Relaxed structures: Ga2O3

Films of Ga2O3 with (0001) faces were cut to different thicknesses. Each has the bulk's composition, and bare surfaces. The in-plane lattice was held at the bulk's, and all atoms relaxed.

The (0001) surface of Ga2O3 (R-3c), 11.2 Å film, relaxed in r2SCAN (VASP):
25
Lattice="4.998 0 0 -2.499 4.3284 0 0 0 23.6086" pbc="T T F"
Ga 2.499 1.443 7.183
O 0.724 1.381 7.293
O -1.665 3.011 7.293
O 0.941 4.265 7.293
Ga 0 2.886 8.189
Ga 0 0 8.536
O -0.769 1.546 9.54
O 1.545 2.89 9.54
O -0.776 4.221 9.54
Ga 2.499 1.443 10.406
Ga 0 2.886 10.97
O 3.259 0.127 11.804
O 0.98 1.443 11.804
O 3.259 2.759 11.804
Ga 0 0 12.639
Ga 2.499 1.443 13.202
O -0.769 1.34 14.068
O 1.723 2.992 14.068
O -0.954 4.324 14.068
Ga 0 2.886 15.073
Ga 0 0 15.419
O 0.724 1.505 16.315
O -1.558 2.949 16.315
O 0.834 4.203 16.315
Ga 2.499 1.443 16.426
